Relaxed structures: Ca6GaAl

The outermost plane of Al on both faces of a (100) film of Ca6GaAl was replaced by Zn, Cd or In. The film has 40 atoms in its cell. They relaxed, at the in-plane lattice that an earlier step gave it.

A (100) film of Ca6GaAl, about 13 Å thick ({110} on the underlying tetragonal axes), relaxed in PBEsol:
40
Lattice="18.7589 0 0 0 5.2422 0 0 0 23.4844" pbc="T T F"
Ca 4.667 2.621 6.435
Ca 14.092 2.621 6.435
Ca 1.775 0 6.508
Ca 7.611 0 6.463
Ca 11.148 0 6.463
Ca 16.984 0 6.508
Al 0 2.621 6.551
Ga 9.379 2.621 6.687
Ga 0 0 9.093
Ca 4.719 0 9.07
Al 9.379 0 9.061
Ca 14.04 0 9.07
Ca 1.798 2.621 9.127
Ca 16.961 2.621 9.127
Ca 7.565 2.621 9.157
Ca 11.194 2.621 9.157
Ca 1.764 0 11.742
Ca 7.631 0 11.742
Ca 11.128 0 11.742
Ca 16.995 0 11.742
Al 0 2.621 11.742
Ca 4.664 2.621 11.742
Ga 9.379 2.621 11.742
Ca 14.095 2.621 11.742
Ca 7.565 2.621 14.328
Ca 11.194 2.621 14.328
Ga 0 0 14.391
Ca 4.719 0 14.415
Al 9.379 0 14.423
Ca 14.04 0 14.415
Ca 1.798 2.621 14.357
Ca 16.961 2.621 14.357
Ga 9.379 2.621 16.797
Al 0 2.621 16.933
Ca 1.775 0 16.977
Ca 7.611 0 17.021
Ca 11.148 0 17.021
Ca 16.984 0 16.977
Ca 4.667 2.621 17.05
Ca 14.092 2.621 17.05

A (100) film of Ca6GaAl, about 13 Å thick ({110} on the underlying tetragonal axes), relaxed in r2SCAN:
40
Lattice="18.7589 0 0 0 5.2422 0 0 0 23.4844" pbc="T T F"
Ca 7.612 0 6.343
Ca 11.147 0 6.343
Ca 4.667 2.621 6.266
Ca 14.092 2.621 6.266
Ca 1.773 0 6.385
Ca 16.986 0 6.385
Al 0 2.621 6.418
Ga 9.379 2.621 6.579
Ga 0 0 9.025
Ca 4.717 0 8.985
Al 9.379 0 8.99
Ca 14.042 0 8.985
Ca 1.784 2.621 9.066
Ca 7.573 2.621 9.103
Ca 11.186 2.621 9.103
Ca 16.975 2.621 9.066
Ca 1.756 0 11.742
Ca 7.642 0 11.742
Ca 11.117 0 11.742
Ca 17.003 0 11.742
Al 0 2.621 11.742
Ca 4.661 2.621 11.742
Ga 9.379 2.621 11.742
Ca 14.098 2.621 11.742
Ca 1.784 2.621 14.419
Ca 7.573 2.621 14.381
Ca 11.186 2.621 14.381
Ca 16.975 2.621 14.419
Ga 0 0 14.46
Ca 4.717 0 14.5
Al 9.379 0 14.495
Ca 14.042 0 14.5
Ga 9.379 2.621 16.905
Ca 1.773 0 17.1
Ca 7.612 0 17.141
Ca 11.147 0 17.141
Ca 16.986 0 17.1
Al 0 2.621 17.066
Ca 4.667 2.621 17.218
Ca 14.092 2.621 17.218

A (100) film of Ca6GaAl, about 13 Å thick ({110} on the underlying tetragonal axes), with Zn for the outermost Al, relaxed in PBEsol:
40
Lattice="18.7589 0 0 0 5.2422 0 0 0 23.6142" pbc="T T F"
Ca 7.615 0 6.528
Ca 11.144 0 6.528
Ca 4.691 2.621 6.502
Ca 14.067 2.621 6.502
Ca 1.769 0 6.646
Ca 16.99 0 6.646
Zn 0 2.621 6.768
Ga 9.379 2.621 6.753
Ca 4.72 0 9.132
Al 9.379 0 9.128
Ca 14.039 0 9.132
Ga 0 0 9.217
Ca 1.806 2.621 9.199
Ca 7.566 2.621 9.223
Ca 11.193 2.621 9.223
Ca 16.953 2.621 9.199
Ca 1.794 0 11.807
Ca 7.627 0 11.807
Ca 11.132 0 11.807
Ca 16.964 0 11.807
Al 0 2.621 11.807
Ca 4.668 2.621 11.807
Ga 9.379 2.621 11.807
Ca 14.091 2.621 11.807
Ga 0 0 14.397
Ca 1.806 2.621 14.415
Ca 7.566 2.621 14.391
Ca 11.193 2.621 14.391
Ca 16.953 2.621 14.415
Ca 4.72 0 14.482
Al 9.379 0 14.486
Ca 14.039 0 14.482
Zn 0 2.621 16.846
Ga 9.379 2.621 16.862
Ca 1.769 0 16.968
Ca 16.99 0 16.968
Ca 7.615 0 17.086
Ca 11.144 0 17.086
Ca 4.691 2.621 17.112
Ca 14.067 2.621 17.112

A (100) film of Ca6GaAl, about 13 Å thick ({110} on the underlying tetragonal axes), with Zn for the outermost Al, relaxed in r2SCAN:
40
Lattice="18.7589 0 0 0 5.2422 0 0 0 23.6142" pbc="T T F"
Ca 4.685 2.621 6.331
Ca 14.074 2.621 6.331
Ca 7.616 0 6.404
Ca 11.143 0 6.404
Ca 1.771 0 6.528
Ca 16.988 0 6.528
Ga 9.379 2.621 6.641
Zn 0 2.621 6.651
Ca 4.724 0 9.047
Ca 14.035 0 9.047
Ga 0 0 9.143
Al 9.379 0 9.052
Ca 1.794 2.621 9.139
Ca 16.964 2.621 9.139
Ca 7.575 2.621 9.168
Ca 11.184 2.621 9.168
Ca 1.787 0 11.807
Ca 7.641 0 11.807
Ca 11.118 0 11.807
Ca 16.972 0 11.807
Al 0 2.621 11.807
Ca 4.668 2.621 11.807
Ga 9.379 2.621 11.807
Ca 14.091 2.621 11.807
Ca 7.575 2.621 14.447
Ca 11.184 2.621 14.447
Ga 0 0 14.471
Ca 1.794 2.621 14.475
Ca 16.964 2.621 14.475
Ca 4.724 0 14.567
Al 9.379 0 14.563
Ca 14.035 0 14.567
Zn 0 2.621 16.963
Ga 9.379 2.621 16.973
Ca 1.771 0 17.087
Ca 16.988 0 17.087
Ca 7.616 0 17.211
Ca 11.143 0 17.211
Ca 4.685 2.621 17.284
Ca 14.074 2.621 17.284

A (100) film of Ca6GaAl, about 13 Å thick ({110} on the underlying tetragonal axes), with Cd for the outermost Al, relaxed in PBEsol:
40
Lattice="18.7589 0 0 0 5.2422 0 0 0 23.6142" pbc="T T F"
Ca 7.618 0 6.525
Ca 11.141 0 6.525
Ca 4.713 2.621 6.502
Ca 14.046 2.621 6.502
Ca 1.835 0 6.621
Ca 16.923 0 6.621
Cd 0 2.621 6.626
Ga 9.379 2.621 6.75
Ca 4.739 0 9.138
Al 9.379 0 9.125
Ca 14.02 0 9.138
Ga 0 0 9.188
Ca 1.828 2.621 9.216
Ca 7.572 2.621 9.224
Ca 11.187 2.621 9.224
Ca 16.931 2.621 9.216
Ca 1.795 0 11.807
Ca 7.633 0 11.807
Ca 11.126 0 11.807
Ca 16.964 0 11.807
Al 0 2.621 11.807
Ca 4.682 2.621 11.807
Ga 9.379 2.621 11.807
Ca 14.077 2.621 11.807
Ga 0 0 14.426
Ca 1.828 2.621 14.398
Ca 7.572 2.621 14.39
Ca 11.187 2.621 14.39
Ca 16.931 2.621 14.398
Ca 4.739 0 14.476
Al 9.379 0 14.489
Ca 14.02 0 14.476
Ga 9.379 2.621 16.864
Ca 1.835 0 16.993
Ca 16.923 0 16.993
Cd 0 2.621 16.989
Ca 7.618 0 17.089
Ca 11.141 0 17.089
Ca 4.713 2.621 17.112
Ca 14.046 2.621 17.112

A (100) film of Ca6GaAl, about 13 Å thick ({110} on the underlying tetragonal axes), with Cd for the outermost Al, relaxed in r2SCAN:
40
Lattice="18.7589 0 0 0 5.2422 0 0 0 23.6142" pbc="T T F"
Ca 4.712 2.621 6.331
Ca 14.047 2.621 6.331
Ca 7.62 0 6.401
Ca 11.139 0 6.401
Ca 1.843 0 6.497
Ca 16.916 0 6.497
Cd 0 2.621 6.502
Ga 9.379 2.621 6.638
Al 9.379 0 9.049
Ga 0 0 9.106
Ca 4.742 0 9.053
Ca 14.017 0 9.053
Ca 1.815 2.621 9.156
Ca 7.58 2.621 9.169
Ca 11.179 2.621 9.169
Ca 16.944 2.621 9.156
Ca 1.787 0 11.807
Ca 7.647 0 11.807
Ca 11.112 0 11.807
Ca 16.972 0 11.807
Al 0 2.621 11.807
Ca 4.68 2.621 11.807
Ga 9.379 2.621 11.807
Ca 14.078 2.621 11.807
Ca 7.58 2.621 14.445
Ca 11.179 2.621 14.445
Ga 0 0 14.508
Ca 1.815 2.621 14.458
Ca 16.944 2.621 14.458
Ca 4.742 0 14.561
Al 9.379 0 14.565
Ca 14.017 0 14.561
Ga 9.379 2.621 16.976
Ca 1.843 0 17.117
Ca 16.916 0 17.117
Cd 0 2.621 17.112
Ca 7.62 0 17.213
Ca 11.139 0 17.213
Ca 4.712 2.621 17.283
Ca 14.047 2.621 17.283

A (100) film of Ca6GaAl, about 13 Å thick ({110} on the underlying tetragonal axes), with In for the outermost Al, relaxed in PBEsol:
40
Lattice="18.7589 0 0 0 5.2422 0 0 0 23.6142" pbc="T T F"
Ca 7.614 0 6.527
Ca 11.144 0 6.527
In 0 2.621 6.519
Ca 4.691 2.621 6.499
Ca 14.068 2.621 6.499
Ca 1.811 0 6.557
Ca 16.948 0 6.557
Ga 9.379 2.621 6.751
Ga 0 0 9.149
Ca 4.725 0 9.137
Al 9.379 0 9.126
Ca 14.033 0 9.137
Ca 1.806 2.621 9.198
Ca 7.568 2.621 9.223
Ca 11.191 2.621 9.223
Ca 16.953 2.621 9.198
Ca 1.762 0 11.807
Ca 7.633 0 11.807
Ca 11.126 0 11.807
Ca 16.997 0 11.807
Al 0 2.621 11.807
Ca 4.668 2.621 11.807
Ga 9.379 2.621 11.807
Ca 14.091 2.621 11.807
Ca 1.806 2.621 14.416
Ca 7.568 2.621 14.391
Ca 11.191 2.621 14.391
Ca 16.953 2.621 14.416
Ga 0 0 14.465
Ca 4.725 0 14.478
Al 9.379 0 14.488
Ca 14.033 0 14.478
Ga 9.379 2.621 16.863
Ca 1.811 0 17.057
Ca 7.614 0 17.087
Ca 11.144 0 17.087
Ca 16.948 0 17.057
In 0 2.621 17.095
Ca 4.691 2.621 17.115
Ca 14.068 2.621 17.115

A (100) film of Ca6GaAl, about 13 Å thick ({110} on the underlying tetragonal axes), with In for the outermost Al, relaxed in r2SCAN:
40
Lattice="18.7589 0 0 0 5.2422 0 0 0 23.6142" pbc="T T F"
Ca 4.693 2.621 6.33
Ca 14.066 2.621 6.33
Ca 1.81 0 6.43
Ca 7.616 0 6.409
Ca 11.143 0 6.409
Ca 16.949 0 6.43
In 0 2.621 6.389
Ga 9.379 2.621 6.644
Ga 0 0 9.077
Ca 4.722 0 9.051
Al 9.379 0 9.056
Ca 14.037 0 9.051
Ca 1.79 2.621 9.136
Ca 16.969 2.621 9.136
Ca 7.575 2.621 9.17
Ca 11.184 2.621 9.17
Ca 1.753 0 11.807
Ca 7.643 0 11.807
Ca 11.116 0 11.807
Ca 17.006 0 11.807
Al 0 2.621 11.807
Ca 4.664 2.621 11.807
Ga 9.379 2.621 11.807
Ca 14.095 2.621 11.807
Ca 7.575 2.621 14.444
Ca 11.184 2.621 14.444
Ga 0 0 14.538
Ca 1.79 2.621 14.478
Ca 16.969 2.621 14.478
Ca 4.722 0 14.563
Al 9.379 0 14.558
Ca 14.037 0 14.563
Ga 9.379 2.621 16.97
Ca 1.81 0 17.185
Ca 7.616 0 17.205
Ca 11.143 0 17.205
Ca 16.949 0 17.185
In 0 2.621 17.225
Ca 4.693 2.621 17.284
Ca 14.066 2.621 17.284
